Relaxed structures: KAuCl4

One point defect at a time was put into KAuCl4: Au vacancy (site 2 of 2); K interstitial. The perfect cell has 24 atoms. Its lattice was held, and the atoms relaxed.

KAuCl4 (P21/c), relaxed in r2SCAN (VASP):
{"group": "P2_1/c", "cell": {"a": 8.736, "b": 6.394, "c": 12.227, "beta": 96.24}, "sites": [["Au", "2a", 0, 0, 0], ["Au", "2b", 0.5, 0, 0], ["Cl", "4e", 0.0057, 0.6499, 0.6713], ["Cl", "4e", 0.1715, 0.2465, 0.5688], ["Cl", "4e", 0.3709, 0.7063, 0.0482], ["Cl", "4e", 0.4056, 0.5516, 0.3186], ["K", "4e", 0.2897, 0.0538, 0.318]]}

A neutral Au vacancy (site 2 of 2) in KAuCl4 (P21/c), 24-atom cell, spin-polarized, relaxed in r2SCAN (VASP):
23
Lattice="0 -6.3944 0 -8.7361 0 -0.017 1.3518 0 -12.1516" pbc="T T T"
Au -7.28 -1.599 -12.123
Au -2.912 -1.599 -12.114
Cl -1.598 -6.216 -11.451
Cl 0.398 -3.609 -11.149
K -5.508 -4.204 -9.939
Cl -2.992 -2.34 -9.938
Cl -6.683 -0.832 -9.942
Cl 0.084 -3.559 -8.586
K -0.802 -0.472 -8.336
Cl -3.811 -5.994 -7.985
Cl -5.083 -3.217 -6.805
Cl -0.3 -3.319 -6.51
Au -3.588 -4.796 -6.038
Cl -6.875 -6.272 -5.566
Cl -2.092 -6.374 -5.271
Cl -3.364 -3.598 -4.092
K -6.373 -2.725 -3.741
Cl -7.26 -6.033 -3.491
K -1.667 -5.388 -2.137
Cl -0.492 -2.365 -2.134
Cl -4.184 -0.858 -2.139
Cl -7.573 -5.983 -0.927
Cl -5.577 -3.376 -0.625

A neutral Au vacancy (site 2 of 2) in KAuCl4 (P21/c), 24-atom cell, spin-polarized, relaxed in PBEsol (VASP):
23
Lattice="0 -6.3346 0 -8.7832 0 -0.0473 1.3166 0 -12.023" pbc="T T T"
Au -7.361 -1.584 -12.024
Au -2.97 -1.584 -12.001
Cl -1.57 -6.199 -11.388
Cl 0.397 -3.598 -11.04
Cl -6.757 -0.812 -9.88
K -5.57 -4.114 -9.78
Cl -3.043 -2.285 -9.826
Cl 0.061 -3.506 -8.579
K -0.838 -0.448 -8.242
Cl -3.852 -5.948 -7.923
Cl -5.138 -3.196 -6.731
Cl -0.332 -3.273 -6.48
Au -3.628 -4.751 -5.989
Cl -6.924 -6.229 -5.498
Cl -2.118 -6.305 -5.247
Cl -3.404 -3.554 -4.056
K -6.418 -2.719 -3.736
Cl -7.316 -5.996 -3.399
K -1.686 -5.388 -2.198
Cl -4.213 -0.882 -2.153
Cl -0.499 -2.355 -2.099
Cl -7.653 -5.904 -0.938
Cl -5.686 -3.303 -0.591

A neutral K interstitial in KAuCl4 (P21/c), 24-atom cell, relaxed in r2SCAN (VASP):
25
Lattice="0 -6.3944 0 -8.7361 0 -0.017 1.3518 0 -12.1516" pbc="T T T"
Au -2.72 -1.677 -12.048
Cl 0.587 -3.488 -11.422
Cl -1.31 -0.049 -11.181
K -5.468 -4.559 -10.197
Cl -2.598 -2.888 -10.075
Cl -5.931 -1.327 -10.143
K 0.131 -1.667 -8.732
Cl 0.258 -4.824 -8.442
Cl -3.417 -5.196 -7.938
K -3.216 -1.707 -7.363
Cl -5.513 -3.177 -6.363
Cl -6.814 -0.368 -6.427
Au 0.569 -4.874 -6.132
Cl -0.734 -2.933 -5.837
Au -3.875 -4.728 -5.687
Cl -2.362 -6.372 -4.99
Cl -7.749 -4.953 -3.862
Cl -4.164 -4.004 -3.525
K -6.61 -1.794 -3.548
Cl -0.715 -1.849 -2.115
K -1.595 -5.074 -1.99
Cl -4.148 -0.552 -1.891
Cl -7.38 -6.027 -0.828
Cl -5.541 -3.271 -0.712
Au -8.399 -1.58 -0.068

A neutral K interstitial in KAuCl4 (P21/c), 24-atom cell, relaxed in PBEsol (VASP):
25
Lattice="0 -6.3346 0 -8.7832 0 -0.0473 1.3166 0 -12.023" pbc="T T T"
Au -2.746 -1.682 -11.914
Cl 0.581 -3.462 -11.304
Cl -1.322 -0.088 -11.044
K -5.53 -4.526 -10.137
Cl -5.986 -1.322 -10.089
Cl -2.62 -2.919 -9.977
K 0.137 -1.675 -8.645
Cl 0.241 -4.796 -8.38
Cl -3.472 -5.089 -7.868
K -3.277 -1.67 -7.328
Cl -6.883 -0.364 -6.382
Cl -5.564 -3.109 -6.264
Au 0.543 -4.821 -6.081
Cl -0.777 -2.904 -5.807
Au -3.947 -4.676 -5.627
Cl -2.423 -6.305 -4.966
Cl -7.847 -4.892 -3.852
Cl -4.3 -4.057 -3.457
K -6.635 -1.732 -3.496
Cl -0.714 -1.817 -2.106
K -1.627 -5.011 -1.989
Cl -4.16 -0.523 -1.851
Cl -7.42 -5.957 -0.883
Cl -5.541 -3.242 -0.723
Au -8.431 -1.561 -0.113
